Relaxed structures: In4AsP3

A uniaxial stress strained In4AsP3 along [110]. Positive strain is tensile. The atoms and the rest of the lattice relaxed, so that the only stress is the imposed one.

In4AsP3 (Pm-3m), relaxed in OFR2 (VASP):
{"group": "Pm-3m", "cell": {"a": 5.522}, "sites": [["As", "1b", 0.5, 0.5, 0.5], ["In", "1a", 0, 0, 0], ["In", "3c", 0, 0.5, 0.5], ["P", "3d", 0, 0, 0.5]]}

In4AsP3 (Pm-3m), -2% uniaxial strain along [110], relaxed in r2SCAN (our DFT code):
{"group": "Cmmm", "cell": {"a": 7.686, "b": 7.921, "c": 5.559}, "sites": [["As", "2c", 0, 0.5, 0.5], ["In", "2a", 0, 0, 0], ["In", "2b", 0, 0.5, 0], ["In", "4f", 0.25, 0.25, 0.5], ["P", "2d", 0, 0, 0.5], ["P", "4e", 0.25, 0.25, 0]]}

In4AsP3 (Pm-3m), -2% uniaxial strain along [110], relaxed in PBEsol (our DFT code):
{"group": "Cmmm", "cell": {"a": 7.635, "b": 7.889, "c": 5.516}, "sites": [["As", "2c", 0, 0.5, 0.5], ["In", "2a", 0, 0, 0], ["In", "2b", 0, 0.5, 0], ["In", "4f", 0.25, 0.25, 0.5], ["P", "2d", 0, 0, 0.5], ["P", "4e", 0.25, 0.25, 0]]}

In4AsP3 (Pm-3m), -2% uniaxial strain along [110], relaxed in OFR2 (VASP):
{"group": "Cmmm", "cell": {"a": 7.653, "b": 7.896, "c": 5.533}, "sites": [["As", "2c", 0, 0.5, 0.5], ["In", "2a", 0, 0, 0], ["In", "2b", 0, 0.5, 0], ["In", "4f", 0.25, 0.25, 0.5], ["P", "2d", 0, 0, 0.5], ["P", "4e", 0.25, 0.25, 0]]}

In4AsP3 (Pm-3m), -2% uniaxial strain along [110], relaxed in HSE06 (our DFT code):
{"group": "Cmmm", "cell": {"a": 7.669, "b": 7.879, "c": 5.562}, "sites": [["As", "2c", 0, 0.5, 0.5], ["In", "2a", 0, 0, 0], ["In", "2b", 0, 0.5, 0], ["In", "4f", 0.25, 0.25, 0.5], ["P", "2d", 0, 0, 0.5], ["P", "4e", 0.25, 0.25, 0]]}

In4AsP3 (Pm-3m), -1% uniaxial strain along [110], relaxed in r2SCAN (our DFT code):
{"group": "Cmmm", "cell": {"a": 7.764, "b": 7.882, "c": 5.552}, "sites": [["As", "2c", 0, 0.5, 0.5], ["In", "2a", 0, 0, 0], ["In", "2b", 0, 0.5, 0], ["In", "4f", 0.25, 0.25, 0.5], ["P", "2d", 0, 0, 0.5], ["P", "4e", 0.25, 0.25, 0]]}

In4AsP3 (Pm-3m), -1% uniaxial strain along [110], relaxed in PBEsol (our DFT code):
{"group": "Cmmm", "cell": {"a": 7.713, "b": 7.839, "c": 5.513}, "sites": [["As", "2c", 0, 0.5, 0.5], ["In", "2a", 0, 0, 0], ["In", "2b", 0, 0.5, 0], ["In", "4f", 0.25, 0.25, 0.5], ["P", "2d", 0, 0, 0.5], ["P", "4e", 0.25, 0.25, 0]]}

In4AsP3 (Pm-3m), -1% uniaxial strain along [110], relaxed in OFR2 (VASP):
{"group": "Cmmm", "cell": {"a": 7.731, "b": 7.853, "c": 5.528}, "sites": [["As", "2c", 0, 0.5, 0.5], ["In", "2a", 0, 0, 0], ["In", "2b", 0, 0.5, 0], ["In", "4f", 0.25, 0.25, 0.5], ["P", "2d", 0, 0, 0.5], ["P", "4e", 0.25, 0.25, 0]]}

In4AsP3 (Pm-3m), -1% uniaxial strain along [110], relaxed in HSE06 (our DFT code):
{"group": "Cmmm", "cell": {"a": 7.747, "b": 7.858, "c": 5.546}, "sites": [["As", "2c", 0, 0.5, 0.5], ["In", "2a", 0, 0, 0], ["In", "2b", 0, 0.5, 0], ["In", "4f", 0.25, 0.25, 0.5], ["P", "2d", 0, 0, 0.5], ["P", "4e", 0.25, 0.25, 0]]}

In4AsP3 (Pm-3m), +1% uniaxial strain along [110], relaxed in r2SCAN (our DFT code):
{"group": "Cmmm", "cell": {"a": 7.804, "b": 7.921, "c": 5.539}, "sites": [["As", "2c", 0, 0.5, 0.5], ["In", "2a", 0, 0, 0], ["In", "2b", 0, 0.5, 0], ["In", "4f", 0.25, 0.25, 0.5], ["P", "2d", 0, 0, 0.5], ["P", "4e", 0.25, 0.25, 0]]}

In4AsP3 (Pm-3m), +1% uniaxial strain along [110], relaxed in PBEsol (our DFT code):
{"group": "Cmmm", "cell": {"a": 7.745, "b": 7.869, "c": 5.504}, "sites": [["As", "2c", 0, 0.5, 0.5], ["In", "2a", 0, 0, 0], ["In", "2b", 0, 0.5, 0], ["In", "4f", 0.25, 0.25, 0.5], ["P", "2d", 0, 0, 0.5], ["P", "4e", 0.25, 0.25, 0]]}

In4AsP3 (Pm-3m), +1% uniaxial strain along [110], relaxed in OFR2 (VASP):
{"group": "Cmmm", "cell": {"a": 7.767, "b": 7.887, "c": 5.516}, "sites": [["As", "2c", 0, 0.5, 0.5], ["In", "2a", 0, 0, 0], ["In", "2b", 0, 0.5, 0], ["In", "4f", 0.25, 0.25, 0.5], ["P", "2d", 0, 0, 0.5], ["P", "4e", 0.25, 0.25, 0]]}

In4AsP3 (Pm-3m), +1% uniaxial strain along [110], relaxed in HSE06 (our DFT code):
{"group": "Cmmm", "cell": {"a": 7.791, "b": 7.904, "c": 5.521}, "sites": [["As", "2c", 0, 0.5, 0.5], ["In", "2a", 0, 0, 0], ["In", "2b", 0, 0.5, 0], ["In", "4f", 0.25, 0.25, 0.5], ["P", "2d", 0, 0, 0.5], ["P", "4e", 0.25, 0.25, 0]]}

In4AsP3 (Pm-3m), +2% uniaxial strain along [110], relaxed in r2SCAN (our DFT code):
{"group": "Cmmm", "cell": {"a": 7.768, "b": 7.999, "c": 5.532}, "sites": [["As", "2c", 0, 0.5, 0.5], ["In", "2a", 0, 0, 0], ["In", "2b", 0, 0.5, 0], ["In", "4f", 0.25, 0.25, 0.5], ["P", "2d", 0, 0, 0.5], ["P", "4e", 0.25, 0.25, 0]]}

In4AsP3 (Pm-3m), +2% uniaxial strain along [110], relaxed in PBEsol (our DFT code):
{"group": "Cmmm", "cell": {"a": 7.702, "b": 7.947, "c": 5.498}, "sites": [["As", "2c", 0, 0.5, 0.5], ["In", "2a", 0, 0, 0], ["In", "2b", 0, 0.5, 0], ["In", "4f", 0.25, 0.25, 0.5], ["P", "2d", 0, 0, 0.5], ["P", "4e", 0.25, 0.25, 0]]}

In4AsP3 (Pm-3m), +2% uniaxial strain along [110], relaxed in OFR2 (VASP):
{"group": "Cmmm", "cell": {"a": 7.729, "b": 7.966, "c": 5.51}, "sites": [["As", "2c", 0, 0.5, 0.5], ["In", "2a", 0, 0, 0], ["In", "2b", 0, 0.5, 0], ["In", "4f", 0.25, 0.25, 0.5], ["P", "2d", 0, 0, 0.5], ["P", "4e", 0.25, 0.25, 0]]}

In4AsP3 (Pm-3m), +2% uniaxial strain along [110], relaxed in HSE06 (our DFT code):
{"group": "Cmmm", "cell": {"a": 7.762, "b": 7.982, "c": 5.505}, "sites": [["As", "2c", 0, 0.5, 0.5], ["In", "2a", 0, 0, 0], ["In", "2b", 0, 0.5, 0], ["In", "4f", 0.25, 0.25, 0.5], ["P", "2d", 0, 0, 0.5], ["P", "4e", 0.25, 0.25, 0]]}

In4AsP3 (Pm-3m), +2% uniaxial strain along [110], other dimensions held, relaxed in r2SCAN (our DFT code):
{"group": "Cmmm", "cell": {"a": 7.842, "b": 7.999, "c": 5.545}, "sites": [["As", "2c", 0, 0.5, 0.5], ["In", "2a", 0, 0, 0], ["In", "2b", 0, 0.5, 0], ["In", "4f", 0.25, 0.25, 0.5], ["P", "2d", 0, 0, 0.5], ["P", "4e", 0.25, 0.25, 0]]}

In4AsP3 (Pm-3m), +2% uniaxial strain along [110], other dimensions held, relaxed in PBEsol (our DFT code):
{"group": "Cmmm", "cell": {"a": 7.791, "b": 7.947, "c": 5.509}, "sites": [["As", "2c", 0, 0.5, 0.5], ["In", "2a", 0, 0, 0], ["In", "2b", 0, 0.5, 0], ["In", "4f", 0.25, 0.25, 0.5], ["P", "2d", 0, 0, 0.5], ["P", "4e", 0.25, 0.25, 0]]}

In4AsP3 (Pm-3m), +2% uniaxial strain along [110], other dimensions held, relaxed in OFR2 (VASP):
{"group": "Cmmm", "cell": {"a": 7.809, "b": 7.966, "c": 5.522}, "sites": [["As", "2c", 0, 0.5, 0.5], ["In", "2a", 0, 0, 0], ["In", "2b", 0, 0.5, 0], ["In", "4f", 0.25, 0.25, 0.5], ["P", "2d", 0, 0, 0.5], ["P", "4e", 0.25, 0.25, 0]]}

In4AsP3 (Pm-3m), +2% uniaxial strain along [110], other dimensions held, relaxed in HSE06 (our DFT code):
{"group": "Cmmm", "cell": {"a": 7.826, "b": 7.982, "c": 5.534}, "sites": [["As", "2c", 0, 0.5, 0.5], ["In", "2a", 0, 0, 0], ["In", "2b", 0, 0.5, 0], ["In", "4f", 0.25, 0.25, 0.5], ["P", "2d", 0, 0, 0.5], ["P", "4e", 0.25, 0.25, 0]]}
